Computed properties of MnAu2Ag (I-4m2)

The starting structure is a calculated one from the Alexandria database (agm003166353).

Method
Structure relaxed by r2SCAN in our DFT code. Also run on that structure: TASK (VASP). Relaxed separately: PBEsol (our DFT code) and the machine-learned potential SevenNet-l3i5.

Computing times, on virtual CPUs of a shared AMD EPYC server
Method | k-points | One run
r2SCAN (our DFT code) | 12×12×12 | 2.2 min on 1 CPU
r2SCAN (VASP) | 12×12×12 | not given
PBEsol (our DFT code) | 12×12×12 | 92 s on 1 CPU
TASK (VASP) | 12×12×12 | not given
r2SCAN (our DFT code, second run) | 12×12×12 | 92 s on 1 CPU
HSE06 (our DFT code) | 11×11×11 | 72 s on 16 CPUs
HSEsol (our DFT code) | 11×11×11 | 70 s on 16 CPUs
SevenNet-l3i5 | n/a | under 1 s on 1 CPU
PBEsol+DMFT (w2dynamics) | 10×10×10 | not given
One run is the wall time to compute the 4-atom cell from scratch, at fixed geometry with those k-points, plus any analysis of its bands, orbitals and charges, which differs between methods. DMFT's k-points and times are for primitive cells, which can have fewer atoms, and one run covers its bands and all the iterations of its loop.

The formation energy's elemental references include antiferromagnetic fcc Mn. TASK is a meta-GGA for band gaps, whose exchange depends strongly on the kinetic energy density, with LDA correlation. The density of states is a broadened average over interpolated bands, and can be 20% or more from the value at the Fermi level itself. Bulk MnAu2Ag was computed with parallel spins. At its relaxed geometry under PBEsol, the lower of two antiparallel starts ends about 75 meV per magnetic atom higher, and no other order was tried.

Structure
The crystal is tetragonal (I-4m2). Its primitive cell in JSON:
{"lattice_angstrom": [[-2.0166, 2.0166, 4.1537], [2.0166, -2.0166, 4.1537], [2.0166, 2.0166, -4.1537]], "species": ["Mn", "Ag", "Au", "Au"], "fractional": [[0.0, 0.0, 0.0], [0.25, 0.75, 0.5], [0.5, 0.5, 0.0], [0.75, 0.25, 0.5]]}

Properties
Property | Method and value
Formation energy (eV/atom) | r2SCAN gives −0.189, PBEsol gives 0.002, SevenNet-l3i5 gives −0.033
Spin moment per atom (μB) | r2SCAN gives 1.11, PBEsol gives 1.05, TASK gives 1.15
Volume per atom (Å³) | r2SCAN gives 16.89, PBEsol gives 16.20, SevenNet-l3i5 gives 17.27
Bulk modulus (GPa) | PBEsol gives 145, SevenNet-l3i5 gives 113
Density of states at E_F (states/eV per atom) | r2SCAN gives 0.33, PBEsol gives 0.38, TASK gives 0.31
Shear modulus (GPa) | PBEsol gives 39, SevenNet-l3i5 gives 18

It has no band gap in r2SCAN. It has none in HSE06 or HSEsol either. Dynamical mean-field theory (PBEsol+DMFT in w2dynamics; U = 6 eV and J = 0.76 eV on Mn d) describes the paramagnet at 600 K. Such results depend on U and J. The paramagnet is a metal whose carriers scatter strongly off the large moments of Mn, so no mass enhancement is given. It has unscreened d moments of up to 3.9 μB.

Stability
At 0 K, PBEsol finds no imaginary vibration at the zone centre.